Relaxed structures: SnSi7

In SnSi7, every Sn atom was replaced by C or Ge. Each began in the structure of SnSi7, and the atoms and the lattice relaxed within its symmetry.

SnSi7 (Cm), relaxed in r2SCAN (VASP):
{"group": "Cm", "cell": {"a": 13.076, "b": 3.938, "c": 6.84, "beta": 99.9}, "sites": [["Si", "2a", 0.0598, 0, 0.6804], ["Si", "2a", 0.065, 0.5, 0.1939], ["Si", "2a", 0.1117, 0.5, 0.8707], ["Si", "2a", 0.1285, 0, 0.3756], ["Si", "2a", 0.313, 0, 0.4378], ["Si", "2a", 0.3772, 0.5, 0.6064], ["Si", "2a", 0.383, 0, 0.1483], ["Sn", "2a", 0.3118, 0.5, 0.937]]}

CSi7 (Cm), relaxed in r2SCAN (VASP):
{"group": "Cm", "cell": {"a": 12.14, "b": 3.642, "c": 6.359, "beta": 100.04}, "sites": [["C", "2a", 0.3126, 0.5, 0.9343], ["Si", "2a", 0.0592, 0.5, 0.1676], ["Si", "2a", 0.0656, 0, 0.7031], ["Si", "2a", 0.1161, 0, 0.3739], ["Si", "2a", 0.1521, 0.5, 0.8808], ["Si", "2a", 0.3112, 0, 0.4392], ["Si", "2a", 0.3638, 0, 0.086], ["Si", "2a", 0.3695, 0.5, 0.665]]}

GeSi7 (Cm), held on the lattice of SnSi7, relaxed in r2SCAN (VASP):
{"group": "Cm", "cell": {"a": 13.075, "b": 3.939, "c": 6.838, "beta": 99.91}, "sites": [["Ge", "2a", 0.3125, 0.5, 0.9376], ["Si", "2a", 0.062, 0, 0.6862], ["Si", "2a", 0.0629, 0.5, 0.1888], ["Si", "2a", 0.1222, 0.5, 0.8742], ["Si", "2a", 0.1257, 0, 0.3752], ["Si", "2a", 0.3127, 0, 0.4373], ["Si", "2a", 0.3756, 0.5, 0.6209], ["Si", "2a", 0.3766, 0, 0.1298]]}
